Relaxed structures: NiO

Biaxial strain was applied to NiO in the (110) plane. Positive strain is tensile. The atoms and the rest of the lattice relaxed, so that the only stress is the imposed one.

NiO (Fm-3m), -1% biaxial strain in the (110) plane, spin-polarized, relaxed in PBE (VASP):
{"group": "Immm", "cell": {"a": 2.95, "b": 3.013, "c": 4.171}, "sites": [["Ni", "2a", 0, 0, 0], ["O", "2c", 0, 0, 0.5]]}

NiO (Fm-3m), -2% biaxial strain in the (110) plane, spin-polarized, relaxed in PBE (VASP):
{"group": "Immm", "cell": {"a": 2.92, "b": 3.048, "c": 4.129}, "sites": [["Ni", "2a", 0, 0, 0], ["O", "2c", 0, 0, 0.5]]}

NiO (Fm-3m), -3% biaxial strain in the (110) plane, spin-polarized, relaxed in PBE (VASP):
{"group": "Immm", "cell": {"a": 2.89, "b": 3.084, "c": 4.087}, "sites": [["Ni", "2a", 0, 0, 0], ["O", "2c", 0, 0, 0.5]]}

NiO (Fm-3m), -3% biaxial strain in the (110) plane, other dimensions held, spin-polarized, relaxed in PBE (VASP):
{"group": "Immm", "cell": {"a": 2.89, "b": 2.979, "c": 4.087}, "sites": [["Ni", "2a", 0, 0, 0], ["O", "2c", 0, 0, 0.5]]}
